Computed properties of Sc2Rh4Zn2B (I4/mmm)

Sc2Rh4Zn2B was modelled from Sc2Rh4Cu2B (I4/mmm) by replacing Cu by Zn.

Structure relaxed by r2SCAN in our DFT code. Relaxed separately: PBEsol (our DFT code) and the machine-learned potential MACE-MPA-0.

Computing times, on virtual CPUs of a shared AMD EPYC server
Method | k-points | One run
r2SCAN (our DFT code) | 7×7×7 | 61 s on 1 CPU
r2SCAN (VASP) | 7×7×7 | not given
PBEsol (our DFT code) | 7×7×7 | 47 s on 1 CPU
r2SCAN+SOC (our DFT code) | 7×7×7 | 89 s on 1 CPU
HSE06 (our DFT code) | 7×7×7 | 38 s on 8 CPUs
MACE-MPA-0 | n/a | under 1 s on 1 CPU
PBEsol+DMFT (w2dynamics) | 8×8×8 | not given
One run is the wall time to compute the 9-atom cell from scratch, at fixed geometry with those k-points, plus any analysis of its bands, orbitals and charges, which differs between methods. DMFT's k-points and times are for primitive cells, which can have fewer atoms, and one run covers its bands and all the iterations of its loop.

The density of states is a broadened average over interpolated bands, and can be 20% or more from the value at the Fermi level itself.

The crystal is tetragonal (I4/mmm). Its primitive cell in POSCAR format:
Sc2Rh4Zn2B
1.0
-2.9397 2.9397 3.6895
2.9397 -2.9397 3.6895
2.9397 2.9397 -3.6895
B Sc Zn Rh
1 2 2 4
Direct
0 0 0
0.75 0.25 0.5
0.25 0.75 0.5
0.2905 0.2905 0
0.7095 0.7095 0
0.2472 0.2472 0.4944
0.7528 0.7528 0.5056
0.2472 0.7528 0
0.7528 0.2472 0

Formation energy (eV/atom): r2SCAN gives −0.776, PBEsol gives −0.717, MACE-MPA-0 gives −0.729
Volume per atom (Å³): r2SCAN gives 14.17, PBEsol gives 13.92, MACE-MPA-0 gives 14.47
Bulk modulus (GPa): PBEsol gives 172, MACE-MPA-0 gives 151
Density of states at E_F (states/eV per atom): r2SCAN gives 0.40, PBEsol gives 0.42
Highest phonon at Γ (cm⁻¹): PBEsol gives 625, MACE-MPA-0 gives 520

It has no band gap in r2SCAN. It has none in HSE06 either. Dynamical mean-field theory (PBEsol+DMFT in w2dynamics; U = 4.5 eV and J = 0.67 eV on Rh d) describes the paramagnet at 600 K. Such results depend on U and J. The paramagnet is a Fermi liquid. It has a mass enhancement of 1.0 and no large unscreened d moment.

At 0 K, PBEsol finds no imaginary vibration at the zone centre.